Crystal record: Zr2Ti2CrN5 (Immm)

The starting structure is that of TiN (Fm-3m), with 2/5 of the Ti replaced by Zr and 1/5 of the Ti replaced by Cr in one ordered arrangement.

How was it computed?
We optimised the atoms and lattice with plane-wave PBEsol in Quantum ESPRESSO, keeping the symmetry. For comparison we relaxed it with the machine-learned potential SevenNet-0.

Computing times, on virtual CPUs of a shared Intel Xeon server
Method | k-points | One run
PBEsol (Quantum ESPRESSO) | 11×11×11 | 3.6 min on 16 CPUs
r2SCAN (VASP) | 11×11×11 | not given
SevenNet-0 | n/a | under 1 s on 1 CPU
One run is the wall time to compute the 10-atom cell from scratch, at fixed geometry with those k-points, plus any analysis of its bands, orbitals and charges, which differs between methods.

The density of states is a broadened average over interpolated bands, and can be 20% or more from the value at the Fermi level itself. The spins were started parallel, and another order may lie lower.

Where are the atoms?
{"space_group": "Immm (No. 71)", "abc_angstrom": [3.076, 4.365, 15.343], "angles": [90, 90, 90], "sites": [["N", "2d", 0, 0.5, 0], ["N", "4j", 0.5, 0, 0.0977], ["N", "4j", 0, 0.5, 0.2058], ["Ti", "4i", 0, 0, 0.2026], ["Cr", "2a", 0, 0, 0], ["Zr", "4i", 0, 0, 0.3987]]}

What does the calculation predict?
Property | PBEsol | SevenNet-0
Formation energy (eV/atom) | −1.613 | −1.431
Spin moment per atom (μB) | 0.27 | n/a
Volume per atom (Å³) | 10.30 | 10.69
Bulk modulus (GPa) | n/a | 252
Density of states at E_F (states/eV per atom) | 0.39 | n/a

It has no band gap in PBEsol, and the states at the Fermi level are mainly Ti d and Cr d.

What is known of its stability?
At 0 K, SevenNet-0 finds it unstable, with imaginary vibration in a supercell of 80 atoms (down to 35i cm⁻¹).